Al3In5P8 (C2/m)

Al3In5P8 was modelled from AlP (P63/mmc) by replacing 62.5% of the Al by In in an ordered pattern.

How was it computed?
The geometry is from r2SCAN (VASP, 450 eV cutoff) under symmetry constraints. Single-point runs followed with the hybrid HSE06 (VASP). Values from PBEsol (VASP) follow a separate relaxation.

Computing times, on virtual CPUs of a shared Intel Xeon server
Method | k-points | One run
r2SCAN (VASP) | 6×5×5 | not given
r2SCAN (GPAW) | 6×5×5 | 6.1 min on 8 CPUs
PBEsol (VASP) | 6×5×5 | not given
MS1 (VASP) | 6×5×5 | not given
HSE06 (VASP) | 6×6×6 | not given
One run is the wall time to compute the 16-atom cell from scratch, at fixed geometry with those k-points, plus any analysis of its bands, orbitals and charges, which differs between methods. HSE06 (VASP) takes its exact exchange from every second k-point along each axis.

A machine-learned potential finds that this structure, once disturbed, distorts and gains at least 227 meV per atom. The formation energy's elemental references include orthorhombic P. HSE06 tends to make a metal's bands too wide and its moments too large, so a GGA is often nearer to measurement. The density of states is a broadened average over interpolated bands, and can be 20% or more from the value at the Fermi level itself.

What does the calculation predict?
Property | Method and value
Formation energy (eV/atom) | r2SCAN gives −0.119, PBEsol gives −0.074
Volume per atom (Å³) | r2SCAN gives 19.40, PBEsol gives 19.08
Density of states within 0.4 eV of E_F (states/eV per atom) | r2SCAN gives 0.22, HSE06 gives 0.17, PBEsol gives 0.28

It has no band gap in r2SCAN, and the states at the Fermi level are mainly P p. It has none in HSE06 either. The tight-binding model GFN1-xTB has no result, as it failed a test of convergence.

What is known of its stability?
At 0 K, the machine-learned potential PET-OMat-S finds it unstable, with imaginary vibration at the zone centre (down to 128i cm⁻¹).

Where are the atoms?
The crystal is monoclinic (C2/m). Its primitive cell in fractional coordinates:
a, b, c = 6.371, 7.521, 7.477 Å; α, β, γ = 60.2°, 90°, 92.75°
In 0 0 0
In 0 0 0.5
In 0.5 0 0.5
In 0.5 0.5 0
In 0.5 0.5 0.5
Al 0 0.5 0
Al 0 0.5 0.5
Al 0.5 0 0
P 0.2682 0.8271 0.3243
P 0.2682 0.8271 0.8487
P 0.2035 0.3489 0.3256
P 0.2301 0.3409 0.8295
P 0.7318 0.1729 0.1513
P 0.7318 0.1729 0.6757
P 0.7699 0.659 0.1705
P 0.7965 0.6511 0.6744